Relaxed structures: Mg2Cd3HgS6

One point defect at a time was put into Mg2Cd3HgS6: Hg-on-Mg antisite (site 2 of 2); S vacancy (next to 2 Cd, 1 Hg and 1 Mg); S vacancy (next to 3 Cd and 1 Mg). The perfect cell has 36 atoms. Its lattice was held, and the atoms relaxed.

Mg2Cd3HgS6 (Cm), relaxed in HSE06:
{"group": "Cm", "cell": {"a": 15.164, "b": 4.126, "c": 9.771, "beta": 105.05}, "sites": [["Cd", "2a", 0.2758, 0, 0.0598], ["Cd", "2a", 0.3888, 0.5, 0.7758], ["Cd", "2a", 0.4444, 0.5, 0.3874], ["Hg", "2a", 0.1105, 0.5, 0.7213], ["Mg", "2a", 0.0575, 0.5, 0.1134], ["Mg", "2a", 0.2231, 0, 0.4422], ["S", "2a", 0.1, 0, 0.5644], ["S", "2a", 0.148, 0, 0.1859], ["S", "2a", 0.2637, 0.5, 0.9062], ["S", "2a", 0.3142, 0.5, 0.5093], ["S", "2a", 0.4331, 0, 0.2328], ["S", "2a", 0.4869, 0, 0.8557]]}

A neutral Hg-on-Mg antisite (site 2 of 2) in Mg2Cd3HgS6 (Cm), 36-atom cell, relaxed in HSE06:
36
Lattice="-2.5473 0 9.4336 7.5818 -6.1889 0.0075 7.5818 6.1889 0.0075" pbc="T T T"
Cd 11.637 -2.067 0.563
Cd 4 0 0.56
Cd 11.637 2.067 0.563
Mg 8.158 -4.137 1.073
Hg 8.162 0 1.095
Mg 8.158 4.137 1.073
S 9.407 -2.135 1.781
S 1.756 0 1.757
S 9.407 2.135 1.781
S 5.98 -4.126 2.205
S 5.98 4.126 2.205
S 5.88 0 2.256
Cd 5.733 -2.083 3.681
Cd 13.333 0 3.667
Cd 5.733 2.083 3.681
Mg 9.84 -2.063 4.196
Mg 2.253 0 4.172
Mg 9.84 2.063 4.196
S 3.452 -2.065 4.816
S 11.05 0 4.817
S 3.452 2.065 4.816
S 7.66 -2.07 5.327
S 0.076 0 5.325
S 7.66 2.07 5.327
Hg 7.423 -4.127 6.813
Hg 7.449 0 6.792
Hg 7.423 4.127 6.813
Cd 3.917 -2.072 7.32
Cd 11.507 0 7.329
Cd 3.917 2.072 7.32
S 5.207 0 8.002
S 5.205 -4.127 8.077
S 5.205 4.127 8.077
S 1.695 -2.057 8.547
S 1.695 2.057 8.547
S 9.278 0 8.555

A neutral Hg-on-Mg antisite (site 2 of 2) in Mg2Cd3HgS6 (Cm), 36-atom cell, relaxed in PBEsol:
36
Lattice="-2.5265 0 9.3613 7.5282 -6.1502 0.0097 7.5282 6.1502 0.0097" pbc="T T T"
Cd 11.558 -2.052 0.559
Cd 3.977 0 0.554
Cd 11.558 2.052 0.559
Mg 8.101 -4.107 1.06
Hg 8.1 0 1.092
Mg 8.101 4.107 1.06
S 1.752 0 1.737
S 9.348 -2.113 1.762
S 9.348 2.113 1.762
S 5.929 -4.1 2.196
S 5.834 0 2.245
S 5.929 4.1 2.196
Cd 13.241 0 3.644
Cd 5.692 -2.071 3.657
Cd 5.692 2.071 3.657
Mg 2.25 0 4.143
Mg 9.781 -2.046 4.17
Mg 9.781 2.046 4.17
S 3.441 -2.053 4.791
S 10.989 0 4.794
S 3.441 2.053 4.791
S 7.599 -2.056 5.288
S 0.072 0 5.283
S 7.599 2.056 5.288
Hg 7.392 0 6.744
Hg 7.37 -4.102 6.76
Hg 7.37 4.102 6.76
Cd 3.889 -2.056 7.27
Cd 11.425 0 7.28
Cd 3.889 2.056 7.27
S 5.165 0 7.945
S 5.16 -4.1 8.003
S 5.16 4.1 8.003
S 1.685 -2.044 8.484
S 9.215 0 8.494
S 1.685 2.044 8.484

A neutral Hg-on-Mg antisite (site 2 of 2) in Mg2Cd3HgS6 (Cm), 36-atom cell, relaxed in r2SCAN:
36
Lattice="-2.5515 0 9.4345 7.5835 -6.1838 0.0045 7.5835 6.1838 0.0045" pbc="T T T"
Cd 11.64 -2.065 0.559
Cd 4 0 0.556
Cd 11.64 2.065 0.559
Mg 8.16 -4.135 1.072
Hg 8.165 0 1.099
Mg 8.16 4.135 1.072
S 9.414 -2.141 1.78
S 1.757 0 1.757
S 9.414 2.141 1.78
S 5.983 -4.123 2.202
S 5.983 4.123 2.202
S 5.875 0 2.256
Cd 5.732 -2.083 3.681
Cd 13.334 0 3.662
Cd 5.732 2.083 3.681
Mg 9.846 -2.061 4.192
Mg 2.258 0 4.17
Mg 9.846 2.061 4.192
S 3.453 -2.064 4.814
S 11.053 0 4.811
S 3.453 2.064 4.814
S 7.665 -2.068 5.315
S 0.079 0 5.316
S 7.665 2.068 5.315
Hg 7.413 -4.124 6.809
Hg 7.438 0 6.791
Hg 7.413 4.124 6.809
Cd 3.912 -2.071 7.316
Cd 11.503 0 7.321
Cd 3.912 2.071 7.316
S 5.198 0 8.001
S 5.196 -4.124 8.081
S 5.196 4.124 8.081
S 1.695 -2.055 8.546
S 1.695 2.055 8.546
S 9.279 0 8.553

A neutral S vacancy (next to 2 Cd, 1 Hg and 1 Mg) in Mg2Cd3HgS6 (Cm), 36-atom cell, relaxed in HSE06:
35
Lattice="-2.5473 0 9.4336 7.5818 -6.1889 0.0075 7.5818 6.1889 0.0075" pbc="T T T"
Cd 11.646 -2.063 0.526
Cd 4.107 -0.044 0.48
Cd 11.689 2.107 0.487
Mg 8.184 -4.117 1.052
Mg 8.184 -0.009 1.052
Mg 8.309 4.126 1.408
S 9.403 -2.063 1.724
S 1.843 0.041 1.774
S 9.425 2.022 1.781
S 6.001 -4.112 2.176
S 6.001 -0.014 2.176
S 6.024 4.126 2.165
Cd 5.751 -2.063 3.668
Cd 13.404 0.027 3.665
Cd 5.822 2.036 3.658
Mg 9.853 -2.063 4.154
Mg 2.205 -0.005 4.257
Mg 9.787 2.068 4.264
S 3.47 -2.063 4.811
S 11.076 -0.005 4.784
S 3.495 2.068 4.776
S 7.687 -2.063 5.319
S 0.026 -0.138 5.419
S 7.608 2.201 5.426
Hg 7.503 -4.185 6.729
Hg 7.503 0.059 6.729
Hg 6.332 4.126 7.179
Cd 11.63 -0.024 7.268
Cd 4.048 2.086 7.261
Cd 3.786 -2.063 7.366
S 5.244 -4.116 8.05
S 5.244 -0.01 8.05
S 1.462 -2.063 8.43
S 9.399 -0.021 8.502
S 1.817 2.084 8.494

A neutral S vacancy (next to 2 Cd, 1 Hg and 1 Mg) in Mg2Cd3HgS6 (Cm), 36-atom cell, relaxed in PBEsol:
35
Lattice="-2.5265 0 9.3613 7.5282 -6.1502 0.0097 7.5282 6.1502 0.0097" pbc="T T T"
Cd 11.571 -2.05 0.522
Cd 4.079 -0.03 0.48
Cd 11.607 2.08 0.49
Mg 8.128 -4.091 1.037
Mg 8.128 -0.009 1.037
Mg 8.257 4.1 1.238
S 9.35 -2.05 1.706
S 1.838 0.041 1.753
S 9.366 2.009 1.763
S 5.996 4.1 2.134
S 5.95 -4.088 2.173
S 5.95 -0.012 2.173
Cd 5.7 -2.05 3.647
Cd 13.309 0.013 3.637
Cd 5.781 2.037 3.628
Mg 9.799 -2.05 4.131
Mg 2.174 -0.011 4.239
Mg 9.703 2.061 4.249
S 3.449 -2.05 4.791
S 11.013 -0.002 4.766
S 3.484 2.052 4.757
S 7.624 -2.05 5.281
S -0.01 -0.172 5.42
S 7.518 2.222 5.43
Hg 7.449 -4.152 6.689
Hg 7.449 0.052 6.689
Cd 11.597 -0.082 7.23
Cd 4.069 2.132 7.221
Hg 6.319 4.1 7.159
Cd 3.741 -2.05 7.317
S 5.191 -4.088 7.972
S 5.191 -0.012 7.972
S 1.412 -2.05 8.367
S 9.353 -0.023 8.432
S 1.825 2.073 8.422

A neutral S vacancy (next to 2 Cd, 1 Hg and 1 Mg) in Mg2Cd3HgS6 (Cm), 36-atom cell, relaxed in r2SCAN:
35
Lattice="-2.5515 0 9.4345 7.5835 -6.1838 0.0045 7.5835 6.1838 0.0045" pbc="T T T"
Cd 11.643 -2.061 0.52
Cd 4.11 -0.042 0.479
Cd 11.694 2.103 0.483
Mg 8.189 -4.114 1.05
Mg 8.189 -0.009 1.05
Mg 8.312 4.123 1.351
S 9.406 -2.061 1.723
S 1.844 0.041 1.771
S 9.428 2.021 1.775
S 6.033 4.123 2.147
S 6.005 -4.109 2.176
S 6.005 -0.014 2.176
Cd 5.749 -2.061 3.67
Cd 13.408 0.02 3.659
Cd 5.825 2.041 3.655
Mg 9.861 -2.061 4.152
Mg 2.2 -0.009 4.257
Mg 9.784 2.07 4.261
S 3.471 -2.061 4.812
S 11.079 -0.003 4.781
S 3.496 2.064 4.777
S 7.692 -2.061 5.311
S 0.021 -0.166 5.427
S 7.604 2.227 5.431
Hg 7.501 -4.192 6.715
Hg 7.501 0.07 6.715
Hg 6.293 4.123 7.23
Cd 11.642 -0.03 7.266
Cd 4.058 2.091 7.262
Cd 3.772 -2.061 7.367
S 5.239 -4.107 8.051
S 5.239 -0.016 8.051
S 1.44 -2.061 8.424
S 9.406 -0.021 8.496
S 1.823 2.083 8.491

A neutral S vacancy (next to 3 Cd and 1 Mg) in Mg2Cd3HgS6 (Cm), 36-atom cell, relaxed in HSE06:
35
Lattice="-2.5473 0 9.4336 7.5818 -6.1889 0.0075 7.5818 6.1889 0.0075" pbc="T T T"
Mg 9.209 4.126 0.511
Cd 4.17 0.139 0.602
Cd 11.752 1.924 0.61
Cd 11.867 -2.063 1.049
Mg 8.153 -4.129 1.118
Mg 8.153 0.003 1.118
S 1.838 0.019 1.735
S 9.42 2.044 1.743
S 9.337 -2.063 1.804
S 5.993 -4.251 2.32
S 5.993 0.125 2.32
Cd 13.202 -0.452 3.439
Cd 5.621 2.515 3.431
Cd 5.696 -2.063 3.676
Mg 9.73 -2.063 4.234
Mg 2.216 0.015 4.176
Mg 9.798 2.048 4.184
S 10.997 -0.023 4.82
S 3.415 2.086 4.812
S 3.397 -2.063 4.852
S -0.037 0.04 5.214
S 7.544 2.023 5.221
S 7.567 -2.063 5.394
Hg 7.382 4.126 6.563
Hg 7.375 -4.136 6.877
Hg 7.375 0.01 6.877
Cd 11.45 -0.015 7.328
Cd 3.868 2.078 7.321
Cd 3.83 -2.063 7.373
S 5.224 4.126 8.009
S 5.12 -4.127 8.123
S 5.12 0.001 8.123
S 9.264 -0.15 8.644
S 1.682 2.213 8.636
S 1.478 -2.063 8.66

A neutral S vacancy (next to 3 Cd and 1 Mg) in Mg2Cd3HgS6 (Cm), 36-atom cell, relaxed in PBEsol:
35
Lattice="-2.5265 0 9.3613 7.5282 -6.1502 0.0097 7.5282 6.1502 0.0097" pbc="T T T"
Mg 9.151 4.1 0.498
Cd 4.148 0.136 0.594
Cd 11.676 1.914 0.603
Mg 8.095 -4.101 1.11
Cd 11.809 -2.05 1.072
Mg 8.095 0.001 1.11
S 1.836 0.023 1.719
S 9.364 2.027 1.729
S 9.293 -2.05 1.785
S 5.942 -4.234 2.322
S 5.942 0.134 2.322
Cd 13.107 -0.476 3.406
Cd 5.579 2.526 3.396
Cd 5.65 -2.05 3.648
Mg 9.66 -2.05 4.214
Mg 2.21 0.017 4.152
Mg 9.738 2.033 4.162
S 3.384 -2.05 4.825
S 10.941 -0.029 4.79
S 3.413 2.079 4.78
S -0.054 0.045 5.162
S 7.474 2.005 5.171
S 7.499 -2.05 5.361
Hg 7.333 4.1 6.513
Hg 7.319 -4.118 6.831
Hg 7.319 0.018 6.831
Cd 3.805 -2.05 7.32
Cd 11.361 -0.017 7.277
Cd 3.833 2.067 7.267
S 5.174 4.1 7.936
S 5.071 -4.106 8.054
S 5.071 0.006 8.054
S 1.486 -2.05 8.582
S 9.199 -0.163 8.59
S 1.67 2.213 8.58

A neutral S vacancy (next to 3 Cd and 1 Mg) in Mg2Cd3HgS6 (Cm), 36-atom cell, relaxed in r2SCAN:
35
Lattice="-2.5515 0 9.4345 7.5835 -6.1838 0.0045 7.5835 6.1838 0.0045" pbc="T T T"
Mg 9.231 4.123 0.498
Cd 4.181 0.141 0.6
Cd 11.765 1.921 0.605
Mg 8.16 -4.124 1.122
Cd 11.898 -2.061 1.069
Mg 8.16 0.002 1.122
S 1.842 0.019 1.734
S 9.425 2.042 1.738
S 9.351 -2.061 1.799
S 5.999 -4.252 2.326
S 5.999 0.129 2.326
Cd 13.21 -0.476 3.414
Cd 5.627 2.538 3.41
Cd 5.689 -2.061 3.677
Mg 9.727 -2.061 4.234
Mg 2.219 0.018 4.173
Mg 9.803 2.043 4.177
S 11.007 -0.027 4.808
S 3.423 2.088 4.803
S 3.39 -2.061 4.852
S -0.043 0.049 5.198
S 7.54 2.012 5.203
S 7.565 -2.061 5.39
Hg 7.356 4.123 6.536
Hg 7.359 -4.134 6.887
Hg 7.359 0.012 6.887
Cd 11.443 -0.018 7.316
Cd 3.859 2.079 7.312
Cd 3.812 -2.061 7.374
S 5.212 4.123 8.016
S 5.102 -4.124 8.132
S 5.102 0.002 8.132
S 9.265 -0.162 8.648
S 1.682 2.223 8.644
S 1.471 -2.061 8.659
